Relaxed structures: Ti2O3

Films of Ti2O3 with (11-20) faces were cut to different thicknesses. Each has the bulk's composition, and bare surfaces. The in-plane lattice was held at the bulk's, and all atoms relaxed.

Ti2O3 (R-3c), relaxed in r2SCAN+D3(BJ):
{"group": "R-3c", "cell": {"a": 5.077, "c": 13.719}, "sites": [["O", "18e", 0, 0.3149, 0.75], ["Ti", "12c", 0, 0, 0.1558]]}

The (11-20) surface of Ti2O3 (R-3c), 5.0 Å film, relaxed in r2SCAN:
20
Lattice="7.4603 0.0679 0 -0.5518 5.4222 0 0 0 17.4172" pbc="T T F"
O 5.319 2.762 6.607
O 2.983 0.871 6.698
O 0.195 4.585 6.698
Ti 4.727 1.235 7.444
Ti 5.911 4.289 7.444
Ti 1.124 0.939 7.484
Ti 2.054 4.517 7.484
O 6.678 0.87 8.213
O 3.961 4.654 8.213
O 1.589 2.728 8.353
O 1.865 0.017 9.064
O 4.237 1.943 9.205
O 6.402 3.581 9.205
Ti 2.33 1.806 9.933
Ti 0.848 3.65 9.933
Ti 6.187 1.578 9.974
Ti 4.451 3.946 9.974
O 0.471 1.874 10.719
O 2.707 3.583 10.719
O 5.595 0.051 10.81

The (11-20) surface of Ti2O3 (R-3c), 5.0 Å film, relaxed in PBEsol:
20
Lattice="7.4334 -0.0003 0 -0.5995 5.4311 0 0 0 17.4172" pbc="T T F"
O 5.275 2.715 6.641
O 2.952 0.858 6.714
O 0.165 4.573 6.714
Ti 1.117 0.939 7.506
Ti 4.673 1.198 7.481
Ti 5.877 4.233 7.481
Ti 2 4.492 7.506
O 6.646 0.797 8.189
O 3.904 4.634 8.189
O 1.559 2.715 8.356
O 1.858 0 9.061
O 4.204 1.918 9.228
O 6.346 3.513 9.228
Ti 6.177 1.517 9.936
Ti 2.3 1.777 9.911
Ti 0.817 3.654 9.911
Ti 4.374 3.914 9.936
O 0.465 1.858 10.703
O 2.652 3.573 10.703
O 5.575 0 10.776

The (11-20) surface of Ti2O3 (R-3c), 5.0 Å film, relaxed in r2SCAN+D3(BJ):
20
Lattice="7.435 0.0674 0 -0.5501 5.4039 0 0 0 17.4172" pbc="T T F"
O 5.301 2.753 6.598
O 2.973 0.87 6.692
O 0.194 4.567 6.692
Ti 4.714 1.229 7.44
Ti 5.889 4.276 7.44
Ti 1.119 0.939 7.481
Ti 2.049 4.498 7.481
O 6.656 0.87 8.215
O 3.946 4.635 8.215
O 1.584 2.719 8.357
O 1.859 0.017 9.06
O 4.221 1.933 9.202
O 6.381 3.572 9.202
Ti 2.324 1.796 9.936
Ti 0.844 3.641 9.936
Ti 6.164 1.574 9.977
Ti 4.438 3.931 9.977
O 0.469 1.865 10.725
O 2.698 3.572 10.725
O 5.576 0.051 10.82

The (11-20) surface of Ti2O3 (R-3c), 7.6 Å film, relaxed in r2SCAN:
30
Lattice="7.4603 0.0679 0 -0.5518 5.4222 0 0 0 19.9372" pbc="T T F"
O 5.319 2.762 6.557
O 2.965 0.83 6.683
O 0.213 4.626 6.683
Ti 4.717 1.191 7.322
Ti 5.921 4.333 7.322
Ti 1.13 0.975 7.551
Ti 2.048 4.481 7.551
O 6.692 0.9 8.176
O 3.947 4.624 8.176
O 1.589 2.728 8.414
O 1.865 0.017 9.099
O 4.234 1.858 9.145
O 6.405 3.666 9.145
Ti 6.127 1.761 9.881
Ti 4.512 3.763 9.881
Ti 2.397 1.727 10.056
Ti 0.782 3.729 10.056
O 5.595 0.051 10.838
O 0.504 1.824 10.792
O 2.675 3.632 10.792
O 5.319 2.762 11.524
O 2.962 0.866 11.762
O 0.217 4.59 11.762
Ti 4.861 1.009 12.386
Ti 5.778 4.515 12.386
Ti 0.987 1.157 12.615
Ti 2.191 4.299 12.615
O 6.695 0.864 13.255
O 3.943 4.66 13.255
O 1.589 2.728 13.381

The (11-20) surface of Ti2O3 (R-3c), 7.6 Å film, relaxed in PBEsol:
30
Lattice="7.4334 -0.0003 0 -0.5995 5.4311 0 0 0 19.9372" pbc="T T F"
O 5.275 2.715 6.593
O 2.913 0.827 6.736
O 0.204 4.604 6.736
Ti 4.659 1.16 7.375
Ti 5.892 4.271 7.375
Ti 1.117 0.981 7.614
Ti 2 4.45 7.614
O 6.654 0.825 8.129
O 3.897 4.605 8.129
O 1.559 2.715 8.468
O 1.858 0 9.133
O 4.205 1.825 9.143
O 6.346 3.606 9.143
Ti 6.1 1.7 9.862
Ti 4.45 3.731 9.862
Ti 2.384 1.7 10.075
Ti 0.734 3.731 10.075
O 5.575 0 10.804
O 0.488 1.825 10.794
O 2.629 3.606 10.794
O 5.275 2.715 11.469
O 2.937 0.825 11.808
O 0.18 4.606 11.808
Ti 4.834 0.981 12.323
Ti 5.717 4.45 12.323
Ti 0.942 1.16 12.562
Ti 2.175 4.271 12.562
O 6.629 0.827 13.201
O 3.921 4.604 13.201
O 1.559 2.715 13.344

The (11-20) surface of Ti2O3 (R-3c), 7.6 Å film, relaxed in r2SCAN+D3(BJ):
30
Lattice="7.435 0.0674 0 -0.5501 5.4039 0 0 0 19.9372" pbc="T T F"
O 5.301 2.753 6.55
O 2.954 0.831 6.679
O 0.213 4.607 6.679
Ti 4.702 1.187 7.323
Ti 5.9 4.318 7.323
Ti 1.126 0.975 7.55
Ti 2.041 4.463 7.55
O 6.669 0.898 8.177
O 3.933 4.607 8.177
O 1.584 2.719 8.417
O 1.859 0.017 9.098
O 4.219 1.85 9.145
O 6.384 3.655 9.145
Ti 6.108 1.753 9.882
Ti 4.495 3.752 9.882
Ti 2.39 1.719 10.056
Ti 0.777 3.718 10.056
O 5.576 0.051 10.839
O 0.501 1.816 10.793
O 2.666 3.621 10.793
O 5.301 2.753 11.52
O 2.951 0.864 11.76
O 0.216 4.574 11.76
Ti 4.844 1.009 12.387
Ti 5.759 4.496 12.387
Ti 0.985 1.153 12.615
Ti 2.182 4.285 12.615
O 6.672 0.865 13.258
O 3.931 4.64 13.258
O 1.584 2.719 13.387

The (11-20) surface of Ti2O3 (R-3c), 10.1 Å film, relaxed in r2SCAN:
40
Lattice="7.4603 0.0679 0 -0.5518 5.4222 0 0 0 22.4572" pbc="T T F"
O 5.319 2.762 6.554
O 2.975 0.833 6.665
O 0.203 4.623 6.665
Ti 4.724 1.195 7.328
Ti 5.914 4.329 7.328
Ti 1.124 0.965 7.519
Ti 2.055 4.491 7.519
O 6.693 0.882 8.195
O 3.946 4.642 8.195
O 1.589 2.728 8.364
O 1.865 0.017 9.07
O 4.243 1.895 9.142
O 6.396 3.629 9.142
Ti 6.103 1.701 9.914
Ti 4.535 3.823 9.914
Ti 2.42 1.757 9.981
Ti 0.758 3.699 9.981
O 0.499 1.819 10.736
O 2.679 3.637 10.736
O 5.595 0.051 10.919
O 5.319 2.762 11.538
O 2.955 0.926 11.721
O 0.223 4.53 11.721
Ti 1.034 0.988 12.477
Ti 4.811 1.112 12.543
Ti 5.827 4.412 12.543
Ti 2.144 4.468 12.477
O 6.672 0.918 13.316
O 3.967 4.606 13.316
O 1.589 2.728 13.387
O 1.865 0.017 14.093
O 4.221 1.931 14.262
O 6.417 3.593 14.262
Ti 2.331 1.78 14.938
Ti 0.848 3.676 14.938
Ti 6.19 1.618 15.129
Ti 4.449 3.906 15.129
O 0.479 1.912 15.792
O 2.699 3.544 15.792
O 5.595 0.051 15.903

The (11-20) surface of Ti2O3 (R-3c), 10.1 Å film, relaxed in PBEsol:
40
Lattice="7.4334 -0.0003 0 -0.5995 5.4311 0 0 0 22.4572" pbc="T T F"
O 5.275 2.715 6.604
O 2.935 0.821 6.724
O 0.182 4.61 6.724
Ti 4.675 1.162 7.394
Ti 5.875 4.269 7.394
Ti 1.109 0.97 7.576
Ti 2.008 4.461 7.576
O 6.661 0.816 8.186
O 3.89 4.614 8.186
O 1.559 2.715 8.408
O 1.858 0 9.095
O 4.217 1.869 9.164
O 6.334 3.562 9.164
Ti 6.073 1.627 9.923
Ti 4.477 3.804 9.923
Ti 2.401 1.73 9.999
Ti 0.716 3.701 9.999
O 0.486 1.816 10.732
O 2.631 3.615 10.732
O 5.575 0 10.934
O 5.275 2.715 11.524
O 2.931 0.899 11.725
O 0.187 4.532 11.725
Ti 1.015 0.986 12.458
Ti 4.777 1.088 12.534
Ti 5.774 4.343 12.534
Ti 2.102 4.445 12.458
O 6.633 0.846 13.293
O 3.917 4.584 13.293
O 1.559 2.715 13.363
O 1.858 0 14.049
O 4.189 1.899 14.271
O 6.361 3.532 14.271
Ti 2.307 1.746 14.881
Ti 0.81 3.685 14.881
Ti 6.175 1.553 15.063
Ti 4.375 3.878 15.063
O 0.482 1.895 15.734
O 2.635 3.536 15.734
O 5.575 0 15.853

The (11-20) surface of Ti2O3 (R-3c), 10.1 Å film, relaxed in r2SCAN+D3(BJ):
40
Lattice="7.435 0.0674 0 -0.5501 5.4039 0 0 0 22.4572" pbc="T T F"
O 5.301 2.753 6.551
O 2.965 0.833 6.664
O 0.203 4.605 6.664
Ti 4.709 1.191 7.332
Ti 5.893 4.314 7.332
Ti 1.118 0.964 7.521
Ti 2.049 4.473 7.521
O 6.67 0.88 8.2
O 3.932 4.626 8.2
O 1.584 2.719 8.368
O 1.859 0.017 9.072
O 4.227 1.887 9.143
O 6.375 3.618 9.143
Ti 6.083 1.695 9.918
Ti 4.519 3.81 9.918
Ti 2.413 1.749 9.983
Ti 0.754 3.689 9.983
O 0.496 1.811 10.738
O 2.671 3.626 10.738
O 5.576 0.051 10.92
O 5.301 2.753 11.537
O 2.946 0.924 11.719
O 0.221 4.513 11.719
Ti 1.03 0.987 12.475
Ti 4.794 1.108 12.539
Ti 5.808 4.397 12.539
Ti 2.138 4.451 12.475
O 6.65 0.916 13.314
O 3.952 4.589 13.314
O 1.584 2.719 13.385
O 1.859 0.017 14.089
O 4.207 1.924 14.257
O 6.395 3.582 14.257
Ti 2.324 1.771 14.937
Ti 0.843 3.666 14.937
Ti 6.168 1.612 15.125
Ti 4.434 3.893 15.125
O 0.478 1.903 15.793
O 2.69 3.535 15.793
O 5.576 0.051 15.906
